Relaxed structures: YNbO4

Biaxial strain was applied to YNbO4 in the (001) plane. Positive strain is tensile. The atoms and the rest of the lattice relaxed, so that the only stress is the imposed one.

YNbO4 (I41/a), relaxed in r2SCAN-L (VASP):
{"group": "I4_1/a", "origin": 2, "cell": {"a": 5.2, "c": 10.979}, "sites": [["Nb", "4a", 0, 0.25, 0.125], ["O", "16f", 0.1782, 0.0005, 0.785], ["Y", "4b", 0, 0.25, 0.625]]}

YNbO4 (I41/a), -2% biaxial strain in the (001) plane, relaxed in r2SCAN (VASP):
{"group": "I4_1/a", "origin": 2, "cell": {"a": 5.095, "c": 11.133}, "sites": [["Nb", "4a", 0, 0.25, 0.125], ["O", "16f", 0.181, 0.0006, 0.7851], ["Y", "4b", 0, 0.25, 0.625]]}

YNbO4 (I41/a), -2% biaxial strain in the (001) plane, relaxed in PBEsol (VASP):
{"group": "I4_1/a", "origin": 2, "cell": {"a": 5.066, "c": 11.028}, "sites": [["Nb", "4a", 0, 0.25, 0.125], ["O", "16f", 0.1836, 0.0001, 0.7838], ["Y", "4b", 0, 0.25, 0.625]]}

YNbO4 (I41/a), -1% biaxial strain in the (001) plane, relaxed in r2SCAN (VASP):
{"group": "I4_1/a", "origin": 2, "cell": {"a": 5.147, "c": 11.053}, "sites": [["Nb", "4a", 0, 0.25, 0.125], ["O", "16f", 0.1796, 0.0002, 0.7852], ["Y", "4b", 0, 0.25, 0.625]]}

YNbO4 (I41/a), -1% biaxial strain in the (001) plane, relaxed in PBEsol (VASP):
{"group": "I4_1/a", "origin": 2, "cell": {"a": 5.118, "c": 10.95}, "sites": [["Nb", "4a", 0, 0.25, 0.125], ["O", "16f", 0.1821, 0.4997, 0.2161], ["Y", "4b", 0, 0.25, 0.625]]}

YNbO4 (I41/a), +1% biaxial strain in the (001) plane, relaxed in r2SCAN (VASP):
{"group": "I4_1/a", "origin": 2, "cell": {"a": 5.251, "c": 10.911}, "sites": [["Nb", "4a", 0, 0.25, 0.125], ["O", "16f", 0.1753, 0.4996, 0.2148], ["Y", "4b", 0, 0.25, 0.625]]}

YNbO4 (I41/a), +1% biaxial strain in the (001) plane, relaxed in PBEsol (VASP):
{"group": "I4_1/a", "origin": 2, "cell": {"a": 5.221, "c": 10.811}, "sites": [["Nb", "4a", 0, 0.25, 0.125], ["O", "16f", 0.1779, 0.4992, 0.2159], ["Y", "4b", 0, 0.25, 0.625]]}

YNbO4 (I41/a), +2% biaxial strain in the (001) plane, relaxed in r2SCAN (VASP):
{"group": "I4_1/a", "origin": 2, "cell": {"a": 5.303, "c": 10.846}, "sites": [["Nb", "4a", 0, 0.25, 0.125], ["O", "16f", 0.1724, 0.4994, 0.215], ["Y", "4b", 0, 0.25, 0.625]]}

YNbO4 (I41/a), +2% biaxial strain in the (001) plane, relaxed in PBEsol (VASP):
{"group": "I4_1/a", "origin": 2, "cell": {"a": 5.273, "c": 10.749}, "sites": [["Nb", "4a", 0, 0.25, 0.125], ["O", "16f", 0.175, 0.4991, 0.216], ["Y", "4b", 0, 0.25, 0.625]]}

YNbO4 (I41/a), +2% biaxial strain in the (001) plane, relaxed in r2SCAN-L (VASP):
{"group": "I4_1/a", "origin": 2, "cell": {"a": 5.304, "c": 10.844}, "sites": [["Nb", "4a", 0, 0.25, 0.125], ["O", "16f", 0.173, 0.0001, 0.7849], ["Y", "4b", 0, 0.25, 0.625]]}

YNbO4 (I41/a), +2% biaxial strain in the (001) plane, relaxed in LDA (SIESTA):
{"group": "I4_1/a", "origin": 2, "cell": {"a": 5.237, "c": 10.583}, "sites": [["Nb", "4a", 0, 0.25, 0.125], ["O", "16f", 0.1823, 0.4965, 0.2183], ["Y", "4b", 0, 0.25, 0.625]]}

YNbO4 (I41/a), +2% biaxial strain in the (001) plane, other dimensions held, relaxed in r2SCAN (VASP):
{"group": "I4_1/a", "origin": 2, "cell": {"a": 5.303, "c": 10.98}, "sites": [["Nb", "4a", 0, 0.25, 0.125], ["O", "16f", 0.171, 0.0004, 0.7861], ["Y", "4b", 0, 0.25, 0.625]]}

YNbO4 (I41/a), +2% biaxial strain in the (001) plane, other dimensions held, relaxed in PBEsol (VASP):
{"group": "I4_1/a", "origin": 2, "cell": {"a": 5.273, "c": 10.878}, "sites": [["Nb", "4a", 0, 0.25, 0.125], ["O", "16f", 0.1733, 0.0003, 0.785], ["Y", "4b", 0, 0.25, 0.625]]}
